Relaxed structures: MoTeSe

Biaxial strain was applied to MoTeSe in the (0001) plane. Positive strain is tensile. Indices refer to the conventional cell of the ordered crystal (R3m). The atoms and the rest of the lattice relaxed, so that the only stress is the imposed one.

MoTeSe (R3m), relaxed in PBE+D3(BJ) (GPAW):
{"group": "R3m", "cell": {"a": 3.388, "c": 19.589}, "sites": [["Mo", "3a", 0, 0, 0.3288], ["Se", "3a", 0, 0, 0.5798], ["Te", "3a", 0, 0, 0.7577]]}

MoTeSe (R3m), +1% biaxial strain in the (0001) plane, relaxed in PBE+D3(BJ) (GPAW):
{"group": "R3m", "cell": {"a": 3.422, "c": 19.464}, "sites": [["Mo", "3a", 0, 0, 0.6712], ["Se", "3a", 0, 0, 0.4201], ["Te", "3a", 0, 0, 0.2424]]}

MoTeSe (R3m), +2% biaxial strain in the (0001) plane, relaxed in PBE+D3(BJ) (GPAW):
{"group": "R3m", "cell": {"a": 3.456, "c": 19.334}, "sites": [["Mo", "3a", 0, 0, 0.6712], ["Se", "3a", 0, 0, 0.4201], ["Te", "3a", 0, 0, 0.2424]]}

MoTeSe (R3m), +3% biaxial strain in the (0001) plane, relaxed in PBE+D3(BJ) (GPAW):
{"group": "R3m", "cell": {"a": 3.49, "c": 19.207}, "sites": [["Mo", "3a", 0, 0, 0.6712], ["Se", "3a", 0, 0, 0.42], ["Te", "3a", 0, 0, 0.2425]]}

MoTeSe (R3m), +3% biaxial strain in the (0001) plane, other dimensions held, relaxed in PBE+D3(BJ) (GPAW):
{"group": "R3m", "cell": {"a": 3.49, "c": 19.589}, "sites": [["Mo", "3a", 0, 0, 0.6711], ["Se", "3a", 0, 0, 0.4186], ["Te", "3a", 0, 0, 0.244]]}
